Relaxed structures: B2AsSb

In B2AsSb, one As atom in 16 was replaced by P or S. All runs used one cell of 64 atoms, in which the atoms and the lattice relaxed.

P substituting for As in B2AsSb (R3m), 1 in 16, relaxed in PBEsol (VASP):
{"group": "R3m", "cell": {"a": 14.161, "c": 17.38}, "sites": [["As", "9b", 0.0834, 0.1669, 0.6677], ["As", "9b", 0.1666, 0.0833, 0.3345], ["As", "9b", 0.1667, 0.3334, 0.3345], ["As", "18c", 0.0004, 0.2488, 0.0013], ["B", "3a", 0, 0, 0.1141], ["B", "3a", 0, 0, 0.6302], ["B", "9b", 0, 0.5, 0.6303], ["B", "9b", 0.0831, 0.1661, 0.2966], ["B", "9b", 0.0833, 0.1667, 0.7857], ["B", "9b", 0.1596, 0.0798, 0.965], ["B", "9b", 0.1667, 0.0833, 0.4525], ["B", "9b", 0.1669, 0.3338, 0.4529], ["B", "18c", 0, 0.2499, 0.1193], ["B", "18c", 0.0008, 0.2507, 0.6302], ["P", "3a", 0, 0, 0.0014], ["Sb", "3a", 0, 0, 0.4995], ["Sb", "9b", 0, 0.5, 0.4995], ["Sb", "9b", 0.0828, 0.1657, 0.1653], ["Sb", "9b", 0.1657, 0.0828, 0.8335], ["Sb", "18c", 0, 0.2501, 0.4995]]}

S substituting for As in B2AsSb (R3m), 1 in 16, relaxed in PBEsol (VASP):
{"group": "R3m", "cell": {"a": 14.18, "c": 17.358}, "sites": [["As", "9b", 0.0001, 0.5, 0.9992], ["As", "9b", 0.0833, 0.1665, 0.6657], ["As", "9b", 0.1668, 0.0834, 0.3322], ["As", "18c", 0.084, 0.4168, 0.665], ["B", "3a", 0, 0, 0.3697], ["B", "3a", 0, 0, 0.8868], ["B", "9b", 0.0001, 0.5, 0.8804], ["B", "9b", 0.0831, 0.1662, 0.0352], ["B", "9b", 0.0833, 0.1666, 0.5475], ["B", "9b", 0.1653, 0.0827, 0.7037], ["B", "9b", 0.1667, 0.3333, 0.7029], ["B", "9b", 0.1669, 0.0834, 0.2139], ["B", "18c", 0.0001, 0.2502, 0.8805], ["B", "18c", 0.0835, 0.4161, 0.0365], ["S", "3a", 0, 0, 0.9986], ["Sb", "3a", 0, 0, 0.5005], ["Sb", "9b", 0.0829, 0.1658, 0.1669], ["Sb", "9b", 0.1662, 0.0831, 0.8354], ["Sb", "9b", 0.1667, 0.3333, 0.8336], ["Sb", "18c", 0.0835, 0.4168, 0.1671]]}
